Trigonal MgGePSb from first principles

The starting structure is that of InP (F-43m), with half of the P replaced by Sb and In replaced by equal parts of Mg and Ge in one ordered arrangement.

Structure relaxed by PBE in the program VASP. Relaxed separately: the machine-learned potential PET-OMAD-S.

Computing times, on virtual CPUs of a shared server
Method | k-points | One run
PBE (VASP) | 10×10×10 | not given
r2SCAN (GPAW) | 10×10×10 | 14 min on 4 CPUs
PET-OMAD-S | n/a | under 1 s on 1 CPU
One run is the wall time to compute the 4-atom cell from scratch, at fixed geometry with those k-points, plus any analysis of its bands, orbitals and charges, which differs between methods.

A machine-learned potential finds that this structure, once disturbed, distorts and gains at least 171 meV per atom. The density of states is a broadened average over interpolated bands, and can be 20% or more from the value at the Fermi level itself. The formation energy's elemental references include orthorhombic P. The Fermi velocity is from interpolated bands, which at times puts it 10 to 20% too low.

The crystal is trigonal (R3m). Its primitive cell in extended XYZ format, in Å:
4
Lattice="2.079 3.601 0 -2.079 3.601 0 0 -2.4007 7.3505" pbc="T T T"
Mg 0 2.401 3.416
P 0 2.401 0.868
Ge 0 0 0.103
Sb 0 4.801 4.8

At 0 K, PET-OMAD-S finds it unstable against strain. In PBE it is unstable against its elements.

Property | Method and value
Formation energy (eV/atom) | PBE gives 0.066, PET-OMAD-S gives 0.086
Volume per atom (Å³) | PBE gives 27.52, PET-OMAD-S gives 26.27
Density of states at E_F (states/eV per atom) | PBE gives 0.58
Mean Fermi velocity (10⁵ m/s) | PBE gives 3.3

It has no band gap in PBE, and the states at the Fermi level are mainly Sb p and P p. With 13×13×13 k-points in place of 10×10×10, PBE gives a mean Fermi velocity of 3.8 × 10⁵ m/s.